Computed properties of Hf2AsO2Br (P21)

Hf2AsO2Br was modelled from Hf2AsO2Cl (P21; itself made from ZrOS by substitution) by replacing Cl by Br.

VASP relaxed the cell in PBE, with PBE PAW potentials (O, As, Br, Hf_pv), a 520 eV cutoff, Gaussian smearing of 0.02 eV. That geometry also served for the hybrid PBEsol0 (VASP). A copy was also relaxed with the machine-learned potential MACE-MPA-0+D3(BJ).

Computing times, on virtual CPUs of a shared server
Method | k-points | One run
PBE (VASP) | 5×5×5 | 2.6 min on 4 CPUs
PBEsol0 (VASP) | 3×3×3 | 6.5 min on 16 CPUs
MACE-MPA-0+D3(BJ) | n/a | under 1 s on 1 CPU
One run is the wall time to compute the 12-atom cell from scratch, at fixed geometry with those k-points, plus any analysis of its bands, orbitals and charges, which differs between methods.

The formation energy's elemental references include the Br2 molecule.

The crystal is monoclinic (P21). Its primitive cell in fractional coordinates:
a, b, c = 5.798, 5.808, 5.974 Å; α, β, γ = 90°, 92.39°, 90°
O 0.153 0.8507 0.0917
O 0.847 0.3507 0.9083
O 0.6373 0.6569 0.3783
O 0.3627 0.1569 0.6217
Br 0.6589 0.8399 0.8989
Br 0.3411 0.3399 0.1011
As 0.1553 0.6507 0.6006
As 0.8447 0.1507 0.3994
Hf 0.9204 0.5806 0.1929
Hf 0.606 0.4211 0.6464
Hf 0.394 0.9211 0.3536
Hf 0.0796 0.0806 0.8071

Band gap (eV): PBE gives 1.17, PBEsol0 gives 2.56
Formation energy (eV/atom): PBE gives −2.127, MACE-MPA-0+D3(BJ) gives −2.262
Volume per atom (Å³): PBE gives 16.75, MACE-MPA-0+D3(BJ) gives 16.16
Bulk modulus (GPa): MACE-MPA-0+D3(BJ) gives 127

In PBE the gap is indirect; the conduction edge is mainly Hf d. mBJ in the program VASP has no result, as it failed a test of convergence.

At 0 K, MACE-MPA-0+D3(BJ) finds no imaginary vibration at the zone centre.